LiSc2TaO6 (P21/c)

This crystal was derived from LiLa2TaO6 (P21/c) by replacing La by Sc.

How was it computed?
The geometry is from r2SCAN (our DFT code, 500 eV cutoff) under symmetry constraints. Single-point runs followed with the hybrid HSE06 (VASP). Values from PBEsol (our DFT code) follow a separate relaxation.

Computing times, on virtual CPUs of a shared AMD EPYC server
Method | k-points | One run
r2SCAN (our DFT code) | 5×4×3 | 58 s on 1 CPU
PBEsol (our DFT code) | 5×4×3 | 35 s on 1 CPU
mBJ (VASP) | 5×4×3 | not given
DD-r2SCANH (our DFT code) | 3×2×2 | 90 s on 1 CPU
HSE06 (VASP) | 3×2×2 | not given
HSE06+BSE (VASP) | 5×4×3 | not given
One run is the wall time to compute the 20-atom cell from scratch, at fixed geometry with those k-points, plus any analysis of its bands, orbitals and charges, which differs between methods. One run of DD-r2SCANH (our DFT code) leaves out the run for its permittivity. The time of a method with +BSE in its name includes its semilocal bands and screening, but not the run whose gap it borrows.

A static permittivity above about 25 can be sensitive to the pseudopotential for Ta. Programs then differ by 10 to 40%, and two that agree can share an error.

Where are the atoms?
The crystal is monoclinic, P21/c (No. 14), with a = 5.070 Å, b = 5.281 Å, c = 9.461 Å, β = 119.6°. Its sites are Li 2a (0, 0, 0); O 4e (0.865, 0.298, 0.065), 4e (0.207, 0.286, 0.393), 4e (0.539, 0.397, 0.212); Sc 4e (0.196, 0.560, 0.237); Ta 2d (1/2, 0, 1/2). Li has 4 O at 1.93 to 2.11 Å; Sc has 6 O at 2.05 to 2.40 Å; Ta has 6 O at 1.96 to 2.01 Å.

What is known of its stability?
At 0 K, r2SCAN finds no imaginary vibration at the zone centre.

What does the calculation predict?
Property | Method and value
Band gap (eV) | r2SCAN gives 4.42, HSE06 gives 5.55, PBEsol gives 3.88
Formation energy (eV/atom) | r2SCAN gives −3.343, PBEsol gives −3.143
Volume per atom (Å³) | r2SCAN gives 11.01, PBEsol gives 10.90
Mean static permittivity | r2SCAN gives 70.2
Bulk modulus (GPa) | PBEsol gives 113
Harmonic-mean electron mass (m_e) | r2SCAN gives 1.670, PBEsol gives 1.563

In r2SCAN the gap is indirect; the valence edge is mainly O p; the conduction edge is mainly Ta d and Sc d. Excitons were added by the Bethe-Salpeter equation (HSE06+BSE, in VASP), on PBEsol bands moved rigidly to the gap of HSE06. In tests, such excitons' binding energies lay up to 35% above those of published calculations. The ions are held still. In a polar crystal their screening weakens the real binding, at times severalfold if it is well under 1 eV. The equation's k-mesh and limited bands can put its refractive index 5% off, or 10% near the absorption edge. HSE06's gap is often 1 to 3 eV too narrow in a wide-gap crystal, and about 1 eV in a thin film, which puts the excitons too low by as much, and an index up to 15% too high. In HSE06+BSE, the lowest direct exciton's binding energy is 0.66 eV, the lowest bright exciton's energy is 5.07 eV and the mean refractive index at 589 nm is 2.21. The binding energy counts from the smallest direct gap, and that exciton is dark or weak.